Relaxed structures: CrSnO4

One point defect at a time was put into CrSnO4: Sn vacancy; Cr-on-Sn antisite; Cr interstitial. The perfect cell has 30 atoms. Its lattice was held, and the atoms relaxed.

CrSnO4 (I-4m2), spin-polarized, relaxed in PBEsol:
{"group": "I-4m2", "cell": {"a": 3.783, "c": 10.153}, "sites": [["Cr", "2a", 0, 0, 0], ["O", "4e", 0, 0, 0.189], ["O", "4f", 0, 0.5, 0.0374], ["Sn", "2c", 0, 0.5, 0.25]]}

A neutral Sn vacancy in CrSnO4 (I-4m2), 30-atom cell, spin-polarized, relaxed in PBEsol:
29
Lattice="1.8914 -5.6743 -5.0765 -1.8914 5.6743 -5.0765 5.6743 1.8914 5.0765" pbc="T T T"
O -0.003 0.1 -8.154
Sn 1.934 -0.015 -7.591
O 1.947 -1.915 -6.976
O 1.974 1.895 -7.006
O 1.916 -3.726 -5.459
O 1.833 -0.069 -5.437
Cr 1.502 -1.883 -5.12
Cr 1.924 1.966 -5.071
O 3.814 1.922 -4.71
O 0.003 1.85 -4.635
O 1.888 -1.978 -3.475
O 1.955 2.106 -3.139
Sn 3.77 -1.917 -2.664
Sn 0.071 1.813 -2.502
Sn 3.814 1.879 -2.441
O 3.467 -0.062 -2.065
O 0.037 -0.09 -1.759
O 3.984 3.807 -1.639
O 3.704 -1.873 -0.452
O 3.804 1.595 -0.36
Cr 7.483 -3.698 -0.05
O 5.593 -0.106 -0.092
Cr 3.562 -0.069 0.037
Cr 3.88 4.136 -0.005
O 3.876 5.746 0.038
O 2.236 3.761 0.301
O 1.792 0.017 0.403
O 3.81 -0.149 1.737
O 3.847 3.797 1.979

A neutral Sn vacancy in CrSnO4 (I-4m2), 30-atom cell, spin-polarized, relaxed in r2SCAN:
29
Lattice="1.8973 -5.6919 -5.0357 -1.8973 5.6919 -5.0357 5.6919 1.8973 5.0357" pbc="T T T"
O 0.017 0.083 -8.051
Sn 1.946 -0.011 -7.529
O 1.927 -1.908 -6.956
O 1.961 1.894 -6.969
O 1.965 -3.678 -5.42
O 1.864 -0.15 -5.368
Cr 1.526 -1.894 -5.048
Cr 1.905 2.002 -5.017
O -0.048 1.83 -4.61
O 3.837 1.937 -4.633
O 1.887 -2.009 -3.433
O 1.935 2.127 -3.075
Sn 3.808 -1.925 -2.622
Sn 0.063 1.841 -2.483
Sn 3.822 1.868 -2.483
O 3.454 -0.061 -2.117
O 0.023 -0.061 -1.767
O 3.969 3.793 -1.638
O 3.715 -1.832 -0.459
O 3.849 1.574 -0.386
Cr 7.524 -3.704 -0.055
O 5.648 -0.114 -0.069
Cr 3.555 -0.055 0.031
Cr 3.887 4.14 -0.017
O 3.889 5.736 0.033
O 2.251 3.743 0.312
O 1.808 0.046 0.396
O 3.819 -0.137 1.733
O 3.856 3.823 2.001

A neutral Cr-on-Sn antisite in CrSnO4 (I-4m2), 30-atom cell, spin-polarized, relaxed in PBEsol:
{"group": "I-4", "cell": {"a": 8.459, "c": 10.153}, "sites": [["Cr", "2b", 0, 0, 0.5], ["Cr", "2d", 0, 0.5, 0.75], ["Cr", "8g", 0.1015, 0.6958, 0.9936], ["O", "4e", 0, 0, 0.3101], ["O", "4f", 0, 0.5, 0.5565], ["O", "8g", 0.0922, 0.2043, 0.4643], ["O", "8g", 0.0969, 0.6977, 0.1838], ["O", "8g", 0.0971, 0.6887, 0.801], ["O", "8g", 0.1087, 0.1998, 0.04], ["Sn", "8g", 0.1032, 0.2008, 0.2506]]}

A neutral Cr-on-Sn antisite in CrSnO4 (I-4m2), 30-atom cell, spin-polarized, relaxed in r2SCAN:
{"group": "I-4", "cell": {"a": 8.485, "c": 10.071}, "sites": [["Cr", "2b", 0, 0, 0.5], ["Cr", "2d", 0, 0.5, 0.75], ["Cr", "8g", 0.1001, 0.6965, 0.9937], ["O", "4e", 0, 0, 0.3072], ["O", "4f", 0, 0.5, 0.5524], ["O", "8g", 0.0927, 0.2039, 0.4657], ["O", "8g", 0.0969, 0.6902, 0.798], ["O", "8g", 0.0974, 0.6985, 0.1873], ["O", "8g", 0.1075, 0.2, 0.0383], ["Sn", "8g", 0.1027, 0.2008, 0.2511]]}

A neutral Cr interstitial in CrSnO4 (I-4m2), 30-atom cell, spin-polarized, relaxed in PBEsol:
31
Lattice="1.8914 -5.6743 -5.0765 -1.8914 5.6743 -5.0765 5.6743 1.8914 5.0765" pbc="T T T"
O -0.025 0.137 -8.242
Sn 1.861 0.047 -7.615
O 1.649 -1.833 -7.015
O 1.795 1.921 -6.966
O 1.937 -3.724 -5.475
O 1.938 0.024 -5.36
Cr 1.75 -1.934 -5.081
Cr 1.795 2.097 -5.055
Cr 3.775 0.15 -5.03
O 3.807 -1.738 -4.762
O 3.771 2.003 -4.78
O -0.004 1.952 -4.657
O 1.912 -1.941 -3.17
O 1.898 2.179 -3.123
Sn 3.786 -1.865 -2.528
Sn 0.003 1.943 -2.523
Sn 3.778 1.991 -2.509
O 3.782 0.062 -1.981
O 0.243 0.043 -1.934
O 3.881 3.866 -1.878
O 3.756 -1.8 -0.4
O 3.772 1.917 -0.381
O 3.731 5.737 -0.277
Cr 0.145 0.141 -0.001
Cr 3.78 0.058 0.009
Cr 3.873 3.694 0.034
O 5.641 0.044 0.402
O 1.926 0.051 0.414
O 3.784 0.053 1.996
O 3.78 3.582 1.967
Sn 5.704 0.057 2.537
